Relaxed structures from a DFT study of Li on Ga's site in Ga2O3 (C2/m)

They can include metastable forms and reference structures, such as a clean host or a free molecule. Learned potentials proposed many of the starting structures, and made any amorphous part.

A periodic cell (Ga31LiO48, charge +3, net moment 3 μB), relaxed in HSE06:
80
Lattice="7.5168 1.5199 -5.6385 -6.1282 7.5993 -0.0024 4.7396 7.5993 5.6432" pbc="T T T"
O 3.468 6.172 -5.305
Ga 5.308 3.087 -4.654
Ga 5.34 6.075 -4.612
O 7.134 3.037 -4.376
O 1.035 7.524 -4.337
Ga 8.147 4.455 -4.027
Ga 2.185 6.066 -3.985
O 3.017 9.187 -3.763
O 4.895 4.592 -3.464
O 5.073 7.641 -3.479
O 5.022 1.495 -3.437
Li 0.89 9.166 -3.438
O 2.806 9.128 -2.591
O 2.617 3.098 -2.283
O 2.549 6.131 -2.195
O 8.679 7.575 -2.19
O 2.507 12.112 -2.231
Ga 5.417 4.533 -1.712
Ga -0.662 6.112 -1.688
Ga 5.459 7.583 -1.665
Ga 5.467 10.65 -1.665
Ga -0.805 9.109 -1.62
Ga 5.437 13.687 -1.613
O 0.382 7.666 -1.541
O 0.314 10.578 -1.48
O 0.312 4.589 -1.395
O 6.402 6.046 -1.37
O 6.436 9.115 -1.4
O 6.444 12.169 -1.376
Ga 2.175 1.668 -1.189
Ga 2.23 4.552 -1.066
Ga 8.309 6.072 -1.086
Ga 8.334 9.121 -1.082
Ga 2.147 10.81 -0.887
Ga 2.161 7.439 -0.84
O 4.104 4.523 -0.368
O -2.058 6.193 -0.399
O 4.073 7.621 -0.4
O -2.138 9.007 -0.355
O 10.184 9.087 -0.387
O 4.071 10.627 -0.424
O 4.05 13.653 -0.373
O 2.054 9.129 0.209
O 2.045 2.99 0.334
O 8.186 10.651 0.309
O 2.076 6.005 0.399
O 8.104 7.593 0.363
O 2.023 12.197 0.386
Ga 3.981 9.13 1.019
Ga 3.791 15.183 0.97
Ga 3.961 6.061 1.086
Ga -1.913 7.588 1.071
Ga -2.222 10.644 1.064
Ga 3.965 12.194 1.059
O -0.082 7.568 1.244
O -0.283 4.526 1.342
O -0.274 10.598 1.266
O 5.828 6.088 1.421
O 5.864 9.143 1.366
O 5.874 12.192 1.352
Ga 0.783 9.141 1.626
Ga 6.849 10.667 1.588
Ga 0.638 12.142 1.62
Ga 0.738 5.983 1.7
Ga 6.801 7.61 1.687
O 3.631 4.554 2.238
O 3.62 7.609 2.199
O -2.429 9.075 2.166
O 3.594 10.652 2.154
O 3.577 13.703 2.201
O 1.189 9.108 3.388
O 1.163 12.104 3.365
O 1.041 15.205 3.526
Ga 4.032 10.675 3.944
Ga 4.05 7.622 4.005
O 5.039 9.157 4.238
Ga 0.834 10.601 4.545
Ga 0.852 13.553 4.459
O -1.097 13.699 4.465
O 2.681 10.705 5.221

A periodic cell (Ga31LiO48, charge +2), relaxed in HSE06:
80
Lattice="7.5168 1.5199 -5.6385 -6.1282 7.5993 -0.0024 4.7396 7.5993 5.6432" pbc="T T T"
O 3.488 6.093 -5.321
Ga 5.413 6.112 -4.722
Ga 5.199 3 -4.644
O 7.22 2.925 -4.104
Ga 8.329 4.47 -3.905
Li 3.071 8.364 -3.861
Ga 2.769 5.46 -3.788
O 4.901 1.51 -3.477
O 4.897 7.605 -3.494
O 4.669 4.626 -3.447
O 1.348 9.299 -3.369
O 2.398 9.385 -2.433
O 2.517 2.996 -2.206
O 8.643 7.594 -2.193
O 2.51 6.096 -2.147
O 2.565 12.19 -2.146
Ga 5.326 4.599 -1.667
Ga -0.603 6.092 -1.705
Ga 5.382 7.617 -1.705
Ga -0.676 9.161 -1.721
Ga 5.403 10.657 -1.695
O 0.292 4.535 -1.358
O 6.351 6.09 -1.42
O 0.342 7.648 -1.439
O 6.378 9.125 -1.416
O 0.247 10.724 -1.42
O 6.41 12.158 -1.379
Ga 8.27 6.093 -1.052
Ga 8.266 9.13 -1.105
Ga 2.209 1.444 -1.04
Ga 2.156 4.483 -0.982
Ga 2.136 7.531 -0.904
Ga 2.13 10.76 -0.942
O -1.929 6.036 -0.414
O 4.003 7.658 -0.432
O -1.978 9.159 -0.405
O 4.061 10.653 -0.386
O 4.026 4.561 -0.343
O 10.184 9.07 -0.337
O 4.091 13.717 -0.332
O -3.952 7.564 0.21
O 8.042 7.575 0.319
O 1.995 9.143 0.309
O 8.11 10.602 0.339
O 2.033 2.991 0.371
O 1.992 6.049 0.397
O 2.038 12.209 0.395
Ga -2.16 7.637 0.93
Ga 3.876 9.127 1.031
Ga -2.183 10.625 1.037
Ga 4.036 12.195 1.029
Ga 3.675 15.208 0.987
Ga 3.868 6.039 1.1
O -0.282 7.555 1.341
O 5.755 9.04 1.315
O -0.282 4.436 1.425
O 5.762 6.012 1.351
O -0.281 10.625 1.355
O 5.985 12.117 1.397
Ga 6.711 7.528 1.632
Ga 0.65 6.012 1.69
Ga 0.664 9.093 1.652
Ga 6.763 10.479 1.668
Ga 0.685 12.14 1.673
O 3.55 4.526 2.23
O 3.559 7.594 2.204
O -2.527 9.107 2.163
O 3.625 10.676 2.177
O 3.75 13.742 2.156
O 1.178 15.179 3.335
O 1.165 9.121 3.417
O 1.169 12.167 3.437
Ga 4.034 7.582 3.999
Ga 4.053 10.615 3.964
Ga -2.086 12.166 4
O 5.014 9.097 4.296
O -1.114 13.677 4.359
Ga 0.79 10.645 4.541
Ga 0.838 13.726 4.555
O 2.728 10.565 5.32

A periodic cell (Ga31LiO48, charge +1, net moment 3 μB), relaxed in HSE06:
80
Lattice="7.5168 1.5199 -5.6385 -6.1282 7.5993 -0.0024 4.7396 7.5993 5.6432" pbc="T T T"
O 3.451 6.08 -5.268
Ga 5.232 3.045 -4.634
Ga 5.34 6.078 -4.601
O 7.23 3.053 -4.386
O 1.097 7.582 -4.386
Li 2.2 9.116 -4.123
Ga 2.148 6.057 -3.972
O 5.006 1.523 -3.466
O 4.987 4.543 -3.445
O 4.978 7.59 -3.429
O 2.527 3.006 -2.196
O 2.543 6.079 -2.196
O 8.658 7.604 -2.209
O 2.46 9.117 -2.217
O 2.541 12.146 -2.196
Ga 5.432 4.551 -1.668
Ga -0.668 6.077 -1.67
Ga 5.437 7.587 -1.66
Ga -0.689 9.123 -1.689
Ga 5.438 10.647 -1.659
O 0.346 7.614 -1.479
O 0.344 10.631 -1.475
O 0.31 4.554 -1.373
O 6.414 6.067 -1.36
O 6.402 9.117 -1.365
O 6.407 12.17 -1.36
Ga 8.315 6.089 -1.058
Ga 8.299 9.129 -1.07
Ga 2.238 1.477 -1.014
Ga 2.214 4.526 -1.049
Ga 2.198 7.54 -0.968
Ga 2.193 10.693 -0.96
O 4.098 4.564 -0.368
O -1.978 6.044 -0.369
O 4.077 7.615 -0.367
O 10.166 9.122 -0.362
O -1.978 9.161 -0.377
O 4.076 10.626 -0.369
O 4.056 13.674 -0.364
O -3.983 7.602 0.265
O 8.126 7.601 0.345
O 2.071 3.043 0.371
O 2.04 6.073 0.378
O 2.029 9.114 0.37
O 8.124 10.644 0.359
O 2.036 12.166 0.384
Ga -2.228 7.596 1.039
Ga -2.177 10.635 1.043
Ga 3.841 15.203 1.011
Ga 3.927 6.072 1.065
Ga 3.917 9.12 1.064
Ga 3.939 12.173 1.062
O -0.296 7.599 1.332
O -0.273 10.654 1.342
O -0.272 4.539 1.381
O 5.817 6.079 1.385
O 5.807 9.127 1.39
O 5.844 12.171 1.38
Ga 6.793 7.605 1.645
Ga 0.766 3.055 1.669
Ga 0.675 6.081 1.662
Ga 0.674 9.119 1.664
Ga 6.802 10.635 1.677
Ga 0.691 12.174 1.685
O 3.601 4.561 2.218
O 3.617 7.599 2.241
O -2.535 9.121 2.208
O 3.596 10.645 2.218
O 3.606 13.701 2.199
O 1.129 9.134 3.434
O 1.142 15.201 3.393
O 1.121 12.195 3.457
Ga 4.029 7.604 4.027
Ga 4.036 10.65 3.998
Ga -2.102 12.162 3.994
O 4.986 9.127 4.463
O -1.149 13.679 4.465
Ga 0.796 10.663 4.589
Ga 0.848 13.725 4.631
O 2.677 10.635 5.272

A periodic cell (Ga31LiO48, net moment 2 μB), relaxed in HSE06:
80
Lattice="7.5168 1.5199 -5.6385 -6.1282 7.5993 -0.0024 4.7396 7.5993 5.6432" pbc="T T T"
O 3.444 6.068 -5.276
Ga 5.222 3.037 -4.629
Ga 5.345 6.072 -4.61
O 7.243 3.038 -4.354
O 1.111 7.602 -4.358
Ga 2.151 6.058 -3.973
Li 2.269 9.12 -3.986
O 5.008 1.52 -3.46
O 4.986 4.543 -3.449
O 4.997 7.573 -3.445
O 2.51 3.019 -2.196
O 2.556 6.08 -2.205
O 8.642 7.6 -2.215
O 2.563 9.119 -2.159
O 2.554 12.152 -2.205
Ga 5.424 4.561 -1.665
Ga -0.682 6.07 -1.675
Ga 5.399 7.6 -1.663
Ga -0.646 9.123 -1.686
Ga 5.401 10.642 -1.663
O 0.306 4.554 -1.375
O 6.404 6.082 -1.376
O 0.316 7.585 -1.443
O 6.386 9.12 -1.37
O 0.318 10.66 -1.439
O 6.395 12.164 -1.364
Ga 8.304 6.069 -1.057
Ga 2.232 7.652 -1.084
Ga 8.285 9.119 -1.072
Ga 2.231 10.584 -1.081
Ga 2.248 1.478 -1.017
Ga 2.209 4.557 -1.042
O 4.091 4.567 -0.369
O -1.995 6.023 -0.377
O 10.165 9.121 -0.359
O -1.976 9.163 -0.391
O 4.06 13.696 -0.37
O 4.102 7.587 -0.322
O 4.101 10.663 -0.328
O -3.989 7.602 0.267
O 8.117 7.603 0.347
O 2.071 3.045 0.364
O 2.037 6.089 0.357
O 2.035 9.114 0.425
O 8.114 10.64 0.368
O 2.037 12.163 0.356
Ga -2.24 7.598 1.049
Ga -2.169 10.642 1.027
Ga 3.92 12.161 1.04
Ga 3.834 15.201 1.012
Ga 3.909 6.087 1.052
Ga 3.896 9.12 1.066
O -0.311 7.597 1.346
O -0.263 4.535 1.364
O 5.814 6.066 1.383
O 5.797 9.126 1.394
O -0.276 10.655 1.357
O 5.836 12.182 1.382
Ga 0.683 6.086 1.64
Ga 6.773 7.599 1.64
Ga 0.779 3.056 1.666
Ga 0.668 9.116 1.667
Ga 6.782 10.639 1.679
Ga 0.71 12.169 1.66
O 3.591 4.567 2.21
O -2.519 9.14 2.193
O 3.595 10.648 2.234
O 3.599 13.694 2.19
O 3.62 7.597 2.262
O 1.116 9.127 3.444
O 1.113 12.188 3.448
O 1.134 15.198 3.387
Ga 4.038 7.601 4.041
Ga 4.044 10.643 4.003
Ga -2.103 12.162 3.982
O 4.995 9.125 4.457
O -1.143 13.672 4.456
Ga 0.785 10.659 4.585
Ga 0.841 13.724 4.628
O 2.679 10.621 5.273

A periodic cell (Ga31LiO48, charge -1, net moment 1 μB), relaxed in HSE06:
80
Lattice="7.5168 1.5199 -5.6385 -6.1282 7.5993 -0.0024 4.7396 7.5993 5.6432" pbc="T T T"
O 3.425 6.083 -5.265
Ga 5.362 3.038 -4.576
Ga 5.311 6.078 -4.597
O 7.177 3.044 -4.262
O 1.049 7.588 -4.263
Li 2.085 9.115 -4.158
Ga 8.178 4.487 -3.982
Ga 2.054 6.145 -3.979
O 4.907 1.525 -3.435
O 4.934 4.577 -3.425
O 4.97 7.605 -3.423
O 2.542 3.021 -2.193
O 2.523 6.071 -2.185
O 8.67 7.607 -2.211
O 2.47 9.12 -2.197
O 2.533 12.16 -2.195
Ga 5.43 4.562 -1.671
Ga -0.689 6.075 -1.673
Ga 5.453 7.595 -1.662
Ga -0.704 9.127 -1.694
Ga 5.456 10.641 -1.658
O 0.303 4.557 -1.373
O 6.428 6.075 -1.362
O 0.294 7.612 -1.368
O 6.434 9.116 -1.365
O 0.3 10.638 -1.368
O 6.425 12.16 -1.358
Ga 8.349 6.093 -1.051
Ga 2.216 1.476 -1.027
Ga 2.209 4.529 -1.046
Ga 2.175 7.535 -0.99
Ga 8.355 9.128 -1.034
Ga 2.179 10.703 -0.989
O 4.097 4.577 -0.361
O -1.994 6.04 -0.362
O 4.076 7.625 -0.392
O 10.211 9.12 -0.38
O -1.996 9.17 -0.363
O 4.076 10.609 -0.393
O 4.086 13.644 -0.374
O -4.003 7.603 0.25
O 8.186 7.592 0.345
O 2.041 3.049 0.376
O 2.036 6.076 0.388
O 2.026 9.115 0.379
O 8.179 10.646 0.367
O 2.037 12.16 0.386
Ga -2.252 7.597 1.031
Ga -2.209 10.632 1.039
Ga 3.929 6.072 1.066
Ga 3.928 9.121 1.054
Ga 3.944 12.174 1.061
Ga 3.975 15.211 1.071
O 5.841 6.092 1.344
O 5.846 9.13 1.345
O -0.296 4.542 1.386
O -0.312 7.595 1.367
O -0.291 10.651 1.377
O 5.848 12.159 1.378
Ga 6.845 7.611 1.638
Ga 0.665 6.066 1.665
Ga 0.673 9.116 1.668
Ga 6.847 10.647 1.672
Ga 0.69 12.173 1.687
O 3.606 4.555 2.212
O 3.606 7.601 2.205
O -2.54 9.116 2.215
O 3.598 10.642 2.2
O 3.554 13.664 2.212
O 1.139 9.13 3.437
O 1.188 15.197 3.384
O 1.138 12.174 3.453
Ga 4.059 7.602 4.003
Ga 4.049 10.638 3.986
Ga -2.075 12.163 3.99
O 5.041 9.124 4.239
O -1.089 13.679 4.241
Ga 0.821 10.656 4.619
Ga 0.825 13.721 4.622
O 2.697 10.654 5.263

A periodic cell (Ga31LiO48, charge -2), relaxed in HSE06:
80
Lattice="7.5168 1.5199 -5.6385 -6.1282 7.5993 -0.0024 4.7396 7.5993 5.6432" pbc="T T T"
O 3.422 6.082 -5.27
Ga 5.36 3.032 -4.577
Ga 5.316 6.073 -4.598
O 7.174 3.041 -4.297
O 1.042 7.59 -4.294
Ga 8.178 4.476 -3.994
Ga 2.048 6.157 -3.982
Li 2.085 9.118 -3.985
O 4.903 1.519 -3.437
O 4.933 4.572 -3.43
O 4.992 7.587 -3.433
O 2.539 3.037 -2.185
O 2.544 6.078 -2.2
O 8.653 7.597 -2.217
O 2.545 12.157 -2.216
O 2.581 9.117 -2.148
Ga 5.427 4.561 -1.67
Ga -0.702 6.076 -1.679
Ga 5.417 7.599 -1.658
Ga -0.673 9.124 -1.697
Ga 5.421 10.635 -1.656
O 0.296 4.563 -1.375
O 6.417 6.08 -1.376
O 0.278 7.592 -1.366
O 6.412 9.116 -1.365
O 0.286 10.651 -1.364
O 6.411 12.157 -1.362
Ga 8.333 6.065 -1.057
Ga 2.214 7.641 -1.103
Ga 2.218 10.597 -1.108
Ga 2.218 1.485 -1.01
Ga 2.204 4.564 -1.039
Ga 8.333 9.116 -1.041
O 4.096 4.573 -0.36
O -2.01 6.04 -0.366
O 10.196 9.12 -0.382
O -1.994 9.163 -0.372
O 4.079 13.655 -0.389
O 4.11 7.586 -0.331
O 4.108 10.649 -0.336
O -4.021 7.605 0.273
O 8.176 7.594 0.346
O 2.046 3.048 0.371
O 2.038 6.08 0.369
O 2.039 9.111 0.421
O 8.171 10.647 0.368
O 2.04 12.155 0.356
Ga -2.265 7.601 1.042
Ga -2.195 10.643 1.03
Ga 3.935 12.157 1.038
Ga 3.926 6.094 1.055
Ga 3.918 9.119 1.066
Ga 3.971 15.202 1.061
O -0.289 4.536 1.372
O 5.85 6.085 1.36
O -0.319 7.591 1.376
O 5.847 9.134 1.368
O -0.285 10.654 1.385
O 5.845 12.169 1.39
Ga 0.675 6.065 1.643
Ga 6.84 7.61 1.646
Ga 0.671 9.111 1.665
Ga 6.842 10.658 1.68
Ga 0.717 12.168 1.668
O 3.603 4.566 2.202
O 3.608 7.601 2.234
O -2.514 9.137 2.205
O 3.588 10.645 2.217
O 3.544 13.655 2.202
O 1.123 9.123 3.444
O 1.136 12.172 3.449
O 1.182 15.199 3.398
Ga 4.064 7.604 4.025
Ga 4.048 10.642 3.992
Ga -2.081 12.161 3.979
O 5.045 9.13 4.241
O -1.09 13.675 4.24
Ga 0.806 10.654 4.612
Ga 0.815 13.721 4.636
O 2.688 10.656 5.259

A periodic cell (Ga31LiO48, charge -1, net moment 1 μB), relaxed in HSE06:
80
Lattice="7.5168 1.5199 -5.6385 -6.1282 7.5993 -0.0024 4.7396 7.5993 5.6432" pbc="T T T"
O 3.421 6.071 -5.274
Ga 5.233 3.027 -4.621
Ga 5.314 6.076 -4.602
O 7.226 3.037 -4.329
O 1.047 7.605 -4.297
Ga 2.043 6.161 -3.991
Li 2.167 9.044 -3.986
O 4.938 1.537 -3.448
O 4.988 4.543 -3.447
O 4.996 7.578 -3.434
O 2.51 3.027 -2.184
O 2.559 6.074 -2.215
O 8.656 7.598 -2.218
O 2.581 9.128 -2.159
O 2.558 12.152 -2.209
Ga 5.431 4.562 -1.666
Ga -0.703 6.076 -1.681
Ga 5.412 7.595 -1.659
Ga -0.663 9.119 -1.696
Ga 5.414 10.637 -1.664
O 0.32 10.652 -1.465
O 0.293 4.56 -1.373
O 6.42 6.079 -1.38
O 0.284 7.588 -1.37
O 6.398 9.115 -1.355
O 6.401 12.162 -1.377
Ga 2.206 4.575 -1.053
Ga 2.219 7.636 -1.114
Ga 8.312 9.113 -1.055
Ga 2.233 10.592 -1.075
Ga 2.239 1.48 -1.012
Ga 8.33 6.075 -1.045
O 4.1 4.564 -0.37
O -2.008 6.034 -0.365
O 10.186 9.145 -0.371
O -1.981 9.167 -0.379
O 4.075 13.665 -0.388
O 4.105 7.589 -0.33
O 4.114 10.648 -0.33
O -4.017 7.607 0.279
O 8.17 7.603 0.349
O 2.063 3.047 0.362
O 2.038 6.081 0.362
O 2.034 9.114 0.41
O 8.113 10.648 0.362
O 2.037 12.15 0.351
Ga -2.256 7.596 1.044
Ga -2.17 10.645 1.026
Ga 3.927 12.16 1.04
Ga 3.923 6.094 1.054
Ga 3.909 9.117 1.059
Ga 3.969 15.197 1.055
O -0.268 10.658 1.348
O -0.276 4.533 1.368
O 5.845 6.082 1.358
O -0.32 7.597 1.379
O 5.82 9.125 1.411
O 5.827 12.182 1.389
Ga 0.68 6.08 1.639
Ga 6.832 7.607 1.646
Ga 0.767 3.047 1.666
Ga 0.675 9.114 1.667
Ga 6.796 10.66 1.685
Ga 0.721 12.173 1.672
O 3.59 4.563 2.193
O 3.606 7.608 2.243
O -2.513 9.14 2.195
O 3.592 10.638 2.229
O 3.533 13.663 2.201
O 1.117 9.127 3.446
O 1.167 15.205 3.402
O 1.146 12.171 3.451
Ga 4.052 7.596 4.027
Ga 4.035 10.648 3.997
Ga -2.093 12.165 3.97
O -1.093 13.674 4.236
O 4.997 9.131 4.443
Ga 0.785 10.659 4.604
Ga 0.813 13.717 4.638
O 2.685 10.626 5.282

A periodic cell (Ga31LiO48, charge +3, net moment 1 μB), relaxed in HSE06:
80
Lattice="7.5168 1.5199 -5.6385 -6.1282 7.5993 -0.0024 4.7396 7.5993 5.6432" pbc="T T T"
O 3.474 6.119 -5.278
Ga 5.125 3.01 -4.665
Ga 5.417 6.112 -4.729
O 7.249 3.01 -4.132
Li 3.159 8.058 -3.965
Ga 8.408 4.582 -3.871
Ga 2.782 5.387 -3.767
O 1.492 9.408 -3.66
O 5.016 1.522 -3.469
O 4.931 7.597 -3.481
O 4.677 4.601 -3.438
O 2.36 9.428 -2.702
O 2.517 2.977 -2.213
O 8.634 7.607 -2.181
O 2.523 6.068 -2.138
O 2.564 12.204 -2.106
Ga 5.34 4.587 -1.656
Ga -0.598 6.089 -1.694
Ga 5.381 7.61 -1.684
Ga -0.685 9.149 -1.68
Ga 5.394 10.66 -1.685
Ga 5.418 13.691 -1.62
O 0.378 7.651 -1.485
O 0.29 10.703 -1.463
O 0.29 4.524 -1.35
O 6.352 6.084 -1.399
O 6.366 9.127 -1.41
O 6.397 12.163 -1.368
Ga 8.252 9.142 -1.1
Ga 2.192 1.433 -1.04
Ga 2.161 4.454 -0.987
Ga 8.266 6.123 -1.02
Ga 2.116 10.824 -0.854
Ga 2.123 7.448 -0.844
O -1.926 6.044 -0.408
O 3.982 7.662 -0.438
O -1.987 9.151 -0.391
O 4.034 10.651 -0.39
O 4.036 4.545 -0.338
O 10.17 9.093 -0.335
O 4.087 13.73 -0.31
O -3.967 7.551 0.227
O 8.039 7.593 0.341
O 1.976 9.151 0.261
O 2.043 2.984 0.369
O 1.981 6.019 0.425
O 8.064 10.601 0.351
O 2.025 12.241 0.437
Ga -2.166 7.638 0.945
Ga 3.855 9.121 1.023
Ga -2.176 10.622 1.045
Ga 3.681 15.213 0.998
Ga 3.857 6.021 1.127
Ga 4.032 12.208 1.06
O -0.276 7.58 1.321
O 5.723 9.019 1.314
O -0.275 10.636 1.342
O -0.28 4.454 1.444
O 5.742 6.017 1.37
O 5.964 12.109 1.413
Ga 6.703 7.528 1.638
Ga 0.626 6.042 1.712
Ga 0.671 9.11 1.654
Ga 6.709 10.459 1.676
Ga 0.665 12.157 1.703
O 3.523 4.508 2.248
O 3.516 7.592 2.198
O -2.545 9.107 2.174
O 3.609 10.67 2.18
O 3.738 13.748 2.177
O 1.184 15.189 3.336
O 1.152 9.134 3.421
O 1.158 12.178 3.457
Ga 4.007 7.587 3.987
Ga 4.035 10.612 3.97
O 5 9.094 4.304
O -1.128 13.689 4.356
Ga 0.77 10.658 4.543
Ga 0.832 13.737 4.545
O 2.702 10.574 5.326

A periodic cell (Ga31LiO48, charge +4), relaxed in DD-RSH-CAM:
80
Lattice="7.5168 1.5199 -5.6385 -6.1282 7.5993 -0.0024 4.7396 7.5993 5.6432" pbc="T T T"
O 3.467 6.167 -5.292
Ga 5.172 3.083 -4.685
Ga 5.35 6.08 -4.614
O 7.143 3.136 -4.326
O 1.014 7.508 -4.302
Ga 2.174 6.049 -3.987
O 3.07 9.112 -3.862
O 5.097 1.527 -3.451
O 4.988 4.561 -3.475
O 5.128 7.63 -3.478
Li 0.849 9.131 -3.464
O 2.806 9.117 -2.717
O 2.548 3.087 -2.288
O 2.526 6.119 -2.197
O 8.655 7.589 -2.177
O 2.503 12.128 -2.215
Ga 5.442 4.528 -1.702
Ga -0.659 6.103 -1.68
Ga 5.462 7.576 -1.658
Ga 5.462 10.645 -1.676
Ga -0.769 9.108 -1.616
O 0.37 10.57 -1.554
Ga 5.421 13.68 -1.622
O 0.386 7.655 -1.528
O 0.302 4.577 -1.379
O 6.408 6.041 -1.364
O 6.414 9.113 -1.385
O 6.423 12.17 -1.381
Ga 2.186 1.652 -1.192
Ga 2.234 4.552 -1.08
Ga 8.303 6.091 -1.06
Ga 8.301 9.124 -1.084
Ga 2.167 10.813 -0.864
Ga 2.167 7.424 -0.833
O 4.108 4.493 -0.395
O -2.065 6.188 -0.402
O 4.062 7.617 -0.412
O -2.124 9.012 -0.383
O 10.183 9.127 -0.362
O 4.062 10.62 -0.436
O 4.039 13.673 -0.369
O 2.064 9.129 0.217
O 2.073 2.985 0.337
O 8.12 10.651 0.312
O 2.095 6 0.411
O 8.101 7.61 0.377
O 2.038 12.201 0.397
Ga 3.969 9.122 1.005
Ga -2.179 10.637 1.045
Ga 3.777 15.178 0.968
Ga 3.958 6.057 1.1
Ga -1.896 7.582 1.062
Ga 3.953 12.201 1.079
O -0.072 7.587 1.236
O -0.244 10.606 1.227
O -0.255 4.555 1.336
O 5.85 12.2 1.343
O 5.827 6.081 1.405
O 5.836 9.125 1.39
Ga 0.767 3.079 1.639
Ga 0.787 9.148 1.629
Ga 6.776 10.662 1.588
Ga 0.645 12.15 1.62
Ga 0.747 6.026 1.704
Ga 6.782 7.603 1.684
O -2.394 9.072 2.148
O 3.645 4.536 2.222
O 3.638 7.613 2.207
O 3.64 10.638 2.169
O 3.59 13.716 2.208
O 1.147 9.109 3.398
O 1.137 12.102 3.371
O 1.002 15.204 3.525
Ga 4.045 7.61 4.005
Ga 4.031 10.663 3.966
O 5.005 9.142 4.436
O -1.111 13.685 4.436
Ga 0.802 10.608 4.534
Ga 0.835 13.55 4.462
O 2.66 10.673 5.236

A periodic cell (Ga31LiO48, charge +3, net moment 1 μB), relaxed in DD-RSH-CAM:
80
Lattice="7.5168 1.5199 -5.6385 -6.1282 7.5993 -0.0024 4.7396 7.5993 5.6432" pbc="T T T"
O 3.466 6.183 -5.294
Ga 5.303 3.099 -4.657
Ga 5.342 6.081 -4.615
O 7.122 3.067 -4.377
O 1.03 7.51 -4.289
Ga 8.146 4.47 -4.027
Ga 2.192 6.049 -3.973
O 3.037 9.175 -3.747
O 4.913 4.602 -3.465
O 5.105 7.645 -3.48
Li 0.878 9.194 -3.465
O 5.059 1.498 -3.44
O 2.79 9.125 -2.606
O 2.579 3.097 -2.282
O 2.519 6.122 -2.181
O 8.643 7.576 -2.184
O 2.477 12.119 -2.225
Ga 5.421 4.534 -1.711
Ga -0.657 6.107 -1.685
Ga 5.466 7.584 -1.664
Ga 5.472 10.648 -1.669
Ga -0.788 9.107 -1.621
Ga 5.437 13.682 -1.619
O 0.373 7.657 -1.504
O 0.313 10.58 -1.472
O 0.306 4.584 -1.387
O 6.397 6.045 -1.368
O 6.429 9.116 -1.387
O 6.437 12.168 -1.369
Ga 2.17 1.666 -1.193
Ga 2.224 4.548 -1.059
Ga 8.303 6.075 -1.08
Ga 8.329 9.12 -1.078
Ga 2.146 10.818 -0.877
Ga 2.158 7.433 -0.825
O 4.099 4.514 -0.377
O -2.065 6.196 -0.408
O 4.066 7.622 -0.412
O -2.136 9.007 -0.37
O 10.184 9.082 -0.394
O 4.065 10.627 -0.435
O 4.05 13.657 -0.375
O 2.061 9.132 0.22
O 2.048 2.985 0.338
O 8.191 10.651 0.317
O 2.085 6.004 0.413
O 8.107 7.593 0.374
O 2.03 12.199 0.395
Ga 3.986 9.13 1.012
Ga 3.787 15.186 0.968
Ga 3.966 6.056 1.088
Ga -1.902 7.588 1.058
Ga -2.215 10.638 1.055
Ga 3.973 12.196 1.058
O -0.279 4.535 1.335
O -0.078 7.57 1.255
O -0.266 10.599 1.263
O 5.881 12.189 1.345
O 5.835 6.084 1.4
O 5.866 9.141 1.359
Ga 0.78 9.14 1.626
Ga 6.841 10.663 1.585
Ga 0.638 12.142 1.617
Ga 0.737 5.987 1.7
Ga 6.791 7.608 1.684
O 3.658 4.544 2.229
O 3.649 7.609 2.191
O -2.399 9.073 2.161
O 3.631 10.651 2.15
O 3.613 13.705 2.199
O 1.157 9.106 3.393
O 1.13 12.101 3.368
O 1.021 15.205 3.521
Ga 4.034 10.673 3.947
Ga 4.057 7.618 4
O 5.031 9.155 4.242
O -1.098 13.69 4.418
Ga 0.825 10.598 4.544
Ga 0.839 13.553 4.455
O 2.667 10.709 5.211

A periodic cell (Ga31LiO48, charge +2), relaxed in DD-RSH-CAM:
80
Lattice="7.5168 1.5199 -5.6385 -6.1282 7.5993 -0.0024 4.7396 7.5993 5.6432" pbc="T T T"
O 3.509 6.077 -5.321
Ga 5.189 2.994 -4.657
Ga 5.413 6.114 -4.744
O 7.195 2.968 -4.044
Ga 8.326 4.487 -3.905
Ga 2.792 5.462 -3.774
Li 3.115 8.473 -3.832
O 4.932 1.502 -3.484
O 4.914 7.614 -3.507
O 4.665 4.627 -3.443
O 1.355 9.364 -3.384
O 2.382 9.456 -2.443
O 2.485 2.977 -2.202
O 8.6 7.598 -2.189
O 2.511 6.068 -2.122
O 2.531 12.216 -2.144
Ga 5.319 4.594 -1.664
Ga -0.586 6.085 -1.712
Ga 5.377 7.616 -1.714
Ga -0.657 9.155 -1.729
Ga 5.405 10.652 -1.697
Ga 5.431 13.679 -1.624
O 0.297 4.529 -1.352
O 6.331 6.088 -1.425
O 0.358 7.642 -1.445
O 6.366 9.12 -1.413
O 0.235 10.723 -1.408
O 6.399 12.151 -1.364
Ga 8.253 9.132 -1.103
Ga 2.21 1.432 -1.05
Ga 2.16 4.463 -0.976
Ga 8.252 6.098 -1.044
Ga 2.138 7.499 -0.875
Ga 2.124 10.771 -0.948
O -1.924 6.027 -0.438
O 3.997 7.671 -0.447
O -1.973 9.146 -0.425
O 4.055 10.664 -0.396
O 4.021 4.544 -0.339
O 10.172 9.071 -0.348
O 4.081 13.716 -0.334
O -3.927 7.559 0.198
O 8.038 7.563 0.327
O 2.002 9.136 0.318
O 8.109 10.589 0.347
O 2.043 2.988 0.385
O 2.006 6.042 0.424
O 2.035 12.202 0.399
Ga -2.136 7.636 0.905
Ga 3.879 9.125 1.021
Ga -2.176 10.615 1.033
Ga 4.045 12.193 1.023
Ga 3.668 15.202 0.983
Ga 3.873 6.021 1.118
O 5.763 6.008 1.334
O -0.269 7.553 1.323
O 5.755 9.045 1.306
O -0.284 4.442 1.413
O -0.278 10.622 1.351
O 6.006 12.127 1.408
Ga 6.693 7.53 1.619
Ga 0.663 9.095 1.645
Ga 0.643 6.013 1.693
Ga 6.754 10.484 1.666
Ga 0.677 12.14 1.664
O 3.584 4.514 2.24
O 3.596 7.588 2.205
O -2.488 9.096 2.155
O 3.668 10.672 2.177
O 3.775 13.736 2.153
O 1.128 15.167 3.327
O 1.122 9.12 3.416
O 1.123 12.165 3.432
Ga 4.035 7.577 4.006
Ga 4.064 10.609 3.969
O 5.006 9.09 4.316
O -1.124 13.671 4.366
Ga 0.779 10.644 4.539
Ga 0.829 13.718 4.555
O 2.723 10.559 5.308
